Computed properties of BaCaSr2Au8 (C2/m)

This crystal was modelled from BaSrAu4 (Immm) by replacing 50% of the Ba by Ca in an ordered pattern.

How was it computed?
The geometry is from r2SCAN (500 eV cutoff) under symmetry constraints. Values from the hybrid HSE06, PBEsol and the machine-learned potential PET-OMat-S follow a separate relaxation.

Computing times, on virtual CPUs of a shared Intel Xeon server
Method | k-points | One run
r2SCAN | 5×5×5 | 4.1 min on 2 CPUs
PBEsol | 5×5×5 | 2.3 min on 2 CPUs
r2SCAN+D3(BJ)-ATM | 5×5×5 | 4 min on 1 CPU
HSE06 | 5×5×5 | 2.7 min on 12 CPUs
HISS | 5×5×5 | 3.9 min on 8 CPUs
PET-OMat-S | n/a | under 1 s on 1 CPU
One run is the wall time to compute the 12-atom cell from scratch, at fixed geometry with those k-points, plus any analysis of its bands, orbitals and charges, which differs between methods.

HSE06 tends to make a metal's bands too wide and its moments too large, so a GGA is often nearer to measurement. The density of states is a broadened average over interpolated bands, and can be 20% or more from the value at the Fermi level itself.

Where are the atoms?
The crystal is monoclinic (C2/m). Its primitive cell in extended XYZ format, in Å:
12
Lattice="2.4667 -3.8918 -4.1043 -2.4667 -3.8918 4.1043 -7.1674 3.8918 -3.9719" pbc="T T T"
Sr 0 -3.892 0
Sr -2.35 0 -4.038
Ca 0 0 0
Ba -4.817 0 0.066
Au -7.193 -2.135 -1.329
Au -2.366 -1.869 -1.288
Au -4.802 -2.023 -2.684
Au 0.025 -1.757 -2.643
Au -4.726 -1.757 -5.434
Au -2.366 -5.915 -1.288
Au -4.802 2.023 -2.684
Au -2.441 -2.135 1.462

What does the calculation predict?
Method | Formation energy (eV/atom) | Volume per atom (Å³) | Bulk modulus (GPa) | Density of states within 0.4 eV of E_F (states/eV per atom)
r2SCAN | −0.772 | 25.44 | n/a | 0.34
HSE06 | −0.676 | 25.93 | n/a | 0.30
PBEsol | −0.657 | 24.44 | n/a | 0.35
PET-OMat-S | −0.726 | 26.39 | 44 | n/a

It has no band gap in r2SCAN. It has none in HSE06 or HISS either.

What is known of its stability?
At 0 K, r2SCAN finds a vibration that is very soft or unstable.